Relaxed structures from a DFT study of interstitial Ag in MoS2 (P63/mmc)

They can include metastable forms and reference structures, such as a clean host or a free molecule. Learned potentials proposed many of the starting structures, and made any amorphous part.

A periodic cell (AgMo18S36, charge -1), relaxed in HSE06:
55
Lattice="9.5196 0 0 4.7598 8.2442 0 0 0 12.4361" pbc="T T T"
S 1.613 0.933 1.72
S 4.768 0.938 1.686
S 7.913 0.928 1.725
S 3.195 3.664 1.692
S 6.329 3.661 1.7
S 9.518 3.659 1.685
S 4.755 6.399 1.72
S 7.926 6.416 1.689
S 11.103 6.415 1.692
Mo 3.196 1.844 3.249
Mo 9.518 1.839 3.241
Mo 7.926 4.571 3.217
Mo 11.109 4.559 3.215
Mo 6.349 7.332 3.244
Mo 9.504 7.35 3.217
Mo 12.682 7.328 3.248
Mo 6.332 1.841 3.256
Mo 4.758 4.574 3.26
S 9.52 3.675 4.748
S 11.083 6.401 4.748
S 1.593 0.927 4.774
S 4.763 0.916 4.776
S 7.934 0.922 4.78
S 3.176 3.672 4.776
S 6.348 3.672 4.774
S 4.763 6.423 4.781
S 7.944 6.405 4.752
S 9.516 1.821 7.648
S 6.345 7.322 7.65
S 3.197 1.843 7.681
S 6.335 1.839 7.677
S 4.76 4.569 7.681
S 7.932 4.572 7.656
S 11.103 4.571 7.654
S 9.516 7.328 7.654
S 12.686 7.318 7.654
Mo 1.597 0.917 9.181
Mo 4.775 0.895 9.212
Mo 7.93 0.913 9.185
Mo 3.17 3.686 9.214
Mo 6.353 3.674 9.212
Mo 9.521 3.669 9.17
Mo 4.761 6.406 9.188
Mo 7.947 6.403 9.174
Mo 11.083 6.4 9.18
S 3.176 1.83 10.737
S 6.353 1.829 10.74
S 9.524 1.844 10.71
S 4.761 4.585 10.745
S 7.95 4.584 10.729
S 11.084 4.58 10.738
S 6.366 7.318 10.705
S 9.511 7.306 10.743
S 12.665 7.311 10.707
Ag 14.273 8.241 12.434

A periodic cell (AgMo18S36, charge +1), relaxed in DD-RSH-CAM:
55
Lattice="9.5196 0 0 4.7598 8.2442 0 0 0 12.4361" pbc="T T T"
S 1.61 0.935 1.737
S 4.763 0.93 1.689
S 7.907 0.939 1.74
S 3.182 3.667 1.689
S 6.342 3.666 1.689
S 9.52 3.662 1.683
S 4.762 6.383 1.741
S 7.927 6.421 1.683
S 11.114 6.421 1.683
Mo 3.185 1.841 3.232
Mo 6.327 1.843 3.237
Mo 9.516 1.844 3.246
Mo 4.757 4.561 3.237
Mo 7.93 4.581 3.213
Mo 11.104 4.58 3.212
Mo 6.352 7.323 3.246
Mo 9.516 7.33 3.211
Mo 12.679 7.323 3.246
S 11.094 6.409 4.75
S 1.597 0.926 4.765
S 4.759 0.914 4.759
S 7.925 0.924 4.767
S 3.167 3.669 4.759
S 6.356 3.673 4.762
S 9.521 3.682 4.751
S 4.76 6.406 4.767
S 7.947 6.411 4.75
S 3.186 1.835 7.679
S 6.332 1.834 7.679
S 9.52 1.839 7.662
S 4.758 4.563 7.678
S 7.924 4.572 7.668
S 11.111 4.574 7.67
S 6.355 7.32 7.663
S 9.519 7.33 7.671
S 12.682 7.319 7.664
Mo 1.6 0.921 9.184
Mo 4.763 0.914 9.218
Mo 7.927 0.922 9.183
Mo 3.176 3.664 9.217
Mo 6.349 3.663 9.216
Mo 9.522 3.683 9.193
Mo 4.764 6.401 9.183
Mo 7.952 6.402 9.194
Mo 11.093 6.402 9.197
S 3.165 1.823 10.746
S 6.352 1.823 10.746
S 9.518 1.86 10.689
S 4.759 4.583 10.746
S 7.937 4.578 10.741
S 11.097 4.577 10.741
S 6.372 7.307 10.69
S 9.517 7.315 10.741
S 12.668 7.309 10.69
Ag 14.27 8.24 12.434

A periodic cell (AgMo18S36, net moment 1 μB), relaxed in DD-RSH-CAM:
55
Lattice="9.5196 0 0 4.7598 8.2442 0 0 0 12.4361" pbc="T T T"
S 1.613 0.935 1.732
S 4.766 0.934 1.69
S 7.909 0.934 1.736
S 3.188 3.666 1.692
S 6.336 3.663 1.696
S 9.519 3.661 1.685
S 4.758 6.389 1.734
S 7.927 6.419 1.687
S 11.109 6.418 1.688
Mo 3.191 1.844 3.242
Mo 6.329 1.844 3.248
Mo 9.517 1.841 3.245
Mo 4.758 4.564 3.25
Mo 7.928 4.577 3.216
Mo 11.105 4.571 3.214
Mo 6.351 7.328 3.246
Mo 9.511 7.338 3.215
Mo 12.679 7.325 3.248
S 11.088 6.405 4.75
S 1.595 0.926 4.771
S 4.761 0.914 4.767
S 7.929 0.924 4.774
S 3.17 3.671 4.768
S 6.353 3.673 4.769
S 9.52 3.679 4.75
S 4.761 6.413 4.774
S 7.946 6.408 4.751
S 3.191 1.839 7.68
S 6.334 1.837 7.678
S 9.518 1.831 7.656
S 4.759 4.566 7.679
S 7.926 4.572 7.661
S 11.109 4.572 7.661
S 6.35 7.321 7.656
S 9.517 7.33 7.662
S 12.684 7.318 7.659
Mo 1.6 0.919 9.181
Mo 4.768 0.906 9.215
Mo 7.928 0.917 9.184
Mo 3.174 3.674 9.216
Mo 6.351 3.668 9.214
Mo 9.521 3.68 9.18
Mo 4.763 6.403 9.185
Mo 7.95 6.401 9.181
Mo 11.087 6.4 9.187
S 3.17 1.826 10.741
S 6.353 1.826 10.742
S 9.521 1.854 10.696
S 4.76 4.584 10.744
S 7.943 4.581 10.734
S 11.091 4.578 10.738
S 6.37 7.311 10.694
S 9.513 7.31 10.74
S 12.666 7.309 10.696
Ag 14.274 8.241 12.433

A periodic cell (AgMo18S36, charge -1), relaxed in DD-RSH-CAM:
55
Lattice="9.5196 0 0 4.7598 8.2442 0 0 0 12.4361" pbc="T T T"
S 1.615 0.934 1.726
S 4.768 0.939 1.69
S 7.911 0.929 1.732
S 3.195 3.664 1.695
S 6.329 3.661 1.704
S 9.518 3.659 1.688
S 4.755 6.397 1.727
S 7.926 6.416 1.692
S 11.104 6.415 1.695
Mo 9.518 1.839 3.244
Mo 7.926 4.571 3.22
Mo 11.109 4.559 3.217
Mo 6.349 7.331 3.247
Mo 9.504 7.349 3.22
Mo 3.196 1.845 3.253
Mo 6.331 1.842 3.26
Mo 4.758 4.574 3.263
Mo 12.682 7.327 3.252
S 1.593 0.927 4.777
S 4.763 0.916 4.778
S 7.934 0.922 4.783
S 3.176 3.673 4.778
S 6.348 3.673 4.777
S 9.52 3.675 4.75
S 4.763 6.423 4.784
S 7.945 6.405 4.754
S 11.082 6.401 4.751
S 9.516 1.821 7.645
S 6.345 7.322 7.647
S 3.197 1.844 7.679
S 6.335 1.84 7.675
S 4.76 4.569 7.679
S 7.931 4.572 7.654
S 11.103 4.571 7.651
S 9.516 7.329 7.652
S 12.686 7.317 7.652
Mo 1.597 0.917 9.177
Mo 4.775 0.895 9.209
Mo 7.93 0.913 9.182
Mo 3.17 3.686 9.212
Mo 6.354 3.674 9.21
Mo 9.521 3.669 9.167
Mo 4.761 6.406 9.185
Mo 7.947 6.403 9.17
Mo 11.082 6.399 9.176
S 3.176 1.829 10.735
S 6.353 1.829 10.737
S 9.524 1.846 10.703
S 4.761 4.585 10.742
S 7.95 4.584 10.726
S 11.084 4.58 10.735
S 6.367 7.317 10.698
S 9.511 7.306 10.74
S 12.664 7.31 10.701
Ag 14.273 8.241 12.434
